Relaxed structures: CeYCo6B4

In CeYCo6B4, every Co atom was replaced by Ni or Ir. Each began in the structure of CeYCo6B4, and the atoms and the lattice relaxed within its symmetry.

CeYIr6B4 (P6/mmm), held on the lattice of CeYCo6B4, relaxed in PBEsol:
{"group": "P6/mmm", "cell": {"a": 4.956, "c": 5.98}, "sites": [["B", "2c", "1/3", "2/3", 0], ["B", "2d", "1/3", "2/3", 0.5], ["Ce", "1b", 0, 0, 0.5], ["Ir", "6i", 0, 0.5, 0.2489], ["Y", "1a", 0, 0, 0]]}
